Relaxed structures: YBi

In YBi, every Bi atom was replaced by P, As or Sb. Each began in the structure of YBi, and the atoms and the lattice relaxed within its symmetry.

YSb (Fm-3m), held on the lattice of YBi, relaxed in PBEsol (VASP):
{"group": "Fm-3m", "cell": {"a": 6.237}, "sites": [["Sb", "4a", 0, 0, 0], ["Y", "4b", 0, 0, 0.5]]}
